Relaxed structures: GeSi2N4

Biaxial strain was applied to GeSi2N4 in the (100) plane. Positive strain is tensile. Indices refer to the conventional cell of the ordered crystal (Pm). On the hexagonal axes of the simpler crystal in which Si and Ge aren't told apart, (100) is of the type {10-10}. The atoms and the rest of the lattice relaxed, so that the only stress is the imposed one.

GeSi2N4 (Pm), -1% biaxial strain in the (100) plane, relaxed in PBEsol (Quantum ESPRESSO):
{"group": "Pm", "cell": {"a": 7.692, "b": 2.94, "c": 7.787, "beta": 119.36}, "sites": [["Ge", "1a", 0.4082, 0, 0.1767], ["Ge", "1b", 0.1679, 0.5, 0.7617], ["N", "1a", 0.0143, 0, 0.6931], ["N", "1a", 0.3005, 0, 0.3406], ["N", "1a", 0.6747, 0, 0.9721], ["N", "1a", 0.6771, 0, 0.3385], ["N", "1b", 0.3302, 0.5, 0.0263], ["N", "1b", 0.3408, 0.5, 0.6656], ["N", "1b", 0.6937, 0.5, 0.6655], ["N", "1b", 0.9729, 0.5, 0.3004], ["Si", "1a", 0.7593, 0, 0.5891], ["Si", "1a", 0.8298, 0, 0.2317], ["Si", "1b", 0.2338, 0.5, 0.4111], ["Si", "1b", 0.5967, 0.5, 0.8277]]}

GeSi2N4 (Pm), -2% biaxial strain in the (100) plane, relaxed in PBEsol (Quantum ESPRESSO):
{"group": "Pm", "cell": {"a": 7.614, "b": 2.91, "c": 7.815, "beta": 118.92}, "sites": [["Ge", "1a", 0.4064, 0, 0.1758], ["Ge", "1b", 0.1666, 0.5, 0.7624], ["N", "1a", 0.0116, 0, 0.689], ["N", "1a", 0.3065, 0, 0.3462], ["N", "1a", 0.6759, 0, 0.3361], ["N", "1a", 0.677, 0, 0.9732], ["N", "1b", 0.3242, 0.5, 0.0251], ["N", "1b", 0.342, 0.5, 0.668], ["N", "1b", 0.6915, 0.5, 0.6634], ["N", "1b", 0.9754, 0.5, 0.3006], ["Si", "1a", 0.7556, 0, 0.5847], ["Si", "1a", 0.8312, 0, 0.2309], ["Si", "1b", 0.2377, 0.5, 0.416], ["Si", "1b", 0.5983, 0.5, 0.8285]]}

GeSi2N4 (Pm), -3% biaxial strain in the (100) plane, relaxed in PBEsol (Quantum ESPRESSO):
{"group": "Pm", "cell": {"a": 7.537, "b": 2.88, "c": 7.844, "beta": 118.48}, "sites": [["Ge", "1a", 0.4042, 0, 0.1751], ["Ge", "1b", 0.1652, 0.5, 0.7631], ["N", "1a", 0.0089, 0, 0.6839], ["N", "1a", 0.3131, 0, 0.3522], ["N", "1a", 0.6746, 0, 0.3335], ["N", "1a", 0.6793, 0, 0.9744], ["N", "1b", 0.3168, 0.5, 0.0241], ["N", "1b", 0.3435, 0.5, 0.6708], ["N", "1b", 0.6899, 0.5, 0.6618], ["N", "1b", 0.9782, 0.5, 0.3006], ["Si", "1a", 0.7519, 0, 0.5801], ["Si", "1a", 0.8326, 0, 0.2301], ["Si", "1b", 0.2417, 0.5, 0.4211], ["Si", "1b", 0.6001, 0.5, 0.8293]]}

GeSi2N4 (Pm), -3% biaxial strain in the (100) plane, other dimensions held, relaxed in PBEsol (Quantum ESPRESSO):
{"group": "Pm", "cell": {"a": 7.537, "b": 2.88, "c": 7.704, "beta": 119.04}, "sites": [["Ge", "1a", 0.407, 0, 0.1733], ["Ge", "1b", 0.1635, 0.5, 0.7589], ["N", "1a", 0.0087, 0, 0.6876], ["N", "1a", 0.309, 0, 0.3456], ["N", "1a", 0.6762, 0, 0.3361], ["N", "1a", 0.6777, 0, 0.9757], ["N", "1b", 0.3238, 0.5, 0.0223], ["N", "1b", 0.342, 0.5, 0.6682], ["N", "1b", 0.6897, 0.5, 0.6645], ["N", "1b", 0.978, 0.5, 0.3026], ["Si", "1a", 0.7525, 0, 0.5848], ["Si", "1a", 0.8337, 0, 0.2336], ["Si", "1b", 0.2403, 0.5, 0.4157], ["Si", "1b", 0.5979, 0.5, 0.8311]]}
